Relaxed structures: CuCoTiO4

One point defect at a time was put into CuCoTiO4: O vacancy (next to 2 Co, 1 Cu and 1 Ti); Ti vacancy; Co-on-Ti antisite. The perfect cell has 28 atoms. Its lattice was held, and the atoms relaxed.

A neutral O vacancy (next to 2 Co, 1 Cu and 1 Ti) in CuCoTiO4 (Imma), 28-atom cell, relaxed in PBEsol (VASP):
27
Lattice="0 5.8 0 5.9153 0 0 0 0 -8.0396" pbc="T T T"
O 4.248 1.45 -7.993
O 1.707 4.35 -7.953
O 4.247 4.35 -7.998
Cu 0.109 1.45 -7.134
O 2.934 3.028 -6.089
O 2.934 5.672 -6.089
O 5.89 3.032 -5.967
Ti 4.368 4.35 -6.031
O 5.89 5.668 -5.967
Ti 1.411 4.35 -5.9
Cu 3.209 1.45 -4.907
O 1.299 1.45 -4.067
O 4.707 4.35 -4.104
Co 0.021 0.057 -4.043
Co 0.021 2.843 -4.043
O 1.333 4.35 -4.007
Cu 3.057 4.35 -3.118
O 5.806 0.158 -2.131
Ti 1.362 1.45 -2.128
O 5.806 2.742 -2.131
O 2.898 0.139 -1.952
O 2.898 2.761 -1.952
Ti 4.336 1.45 -1.812
Cu 0.05 4.35 -0.929
O 1.709 1.45 -0.13
Co 2.957 2.906 -0.006
Co 2.957 5.794 -0.006

A neutral Ti vacancy in CuCoTiO4 (Imma), 28-atom cell, spin-polarized, relaxed in PBEsol (VASP):
{"group": "P2/m", "cell": {"a": 5.915, "b": 5.8, "c": 8.04, "beta": 90.0}, "sites": [["Co", "4o", 0.2544, 0.255, 0.7493], ["Cu", "2m", 0.2311, 0, 0.1085], ["Cu", "2n", 0.2288, 0.5, 0.3512], ["O", "2m", 0.0361, 0, 0.744], ["O", "2m", 0.4721, 0, 0.7411], ["O", "2n", 0.0608, 0.5, 0.7367], ["O", "2n", 0.4746, 0.5, 0.7516], ["O", "4o", 0.2502, 0.225, 0.504], ["O", "4o", 0.2713, 0.2628, 0.9757], ["Ti", "1c", 0, 0, 0.5], ["Ti", "1e", 0.5, 0.5, 0], ["Ti", "1g", 0.5, 0, 0.5]]}

A neutral Co-on-Ti antisite in CuCoTiO4 (Imma), 28-atom cell, spin-polarized, relaxed in PBEsol (VASP):
{"group": "P2/m", "cell": {"a": 5.915, "b": 5.8, "c": 8.04, "beta": 90.0}, "sites": [["Co", "1b", 0, 0.5, 0], ["Co", "4o", 0.2512, 0.2513, 0.7505], ["Cu", "2m", 0.2447, 0, 0.1252], ["Cu", "2n", 0.2404, 0.5, 0.3571], ["O", "2m", 0.0363, 0, 0.744], ["O", "2m", 0.4685, 0, 0.7444], ["O", "2n", 0.0408, 0.5, 0.765], ["O", "2n", 0.4665, 0.5, 0.7556], ["O", "4o", 0.2436, 0.2784, 0.9877], ["O", "4o", 0.2496, 0.2268, 0.5075], ["Ti", "1c", 0, 0, 0.5], ["Ti", "1e", 0.5, 0.5, 0], ["Ti", "1g", 0.5, 0, 0.5]]}
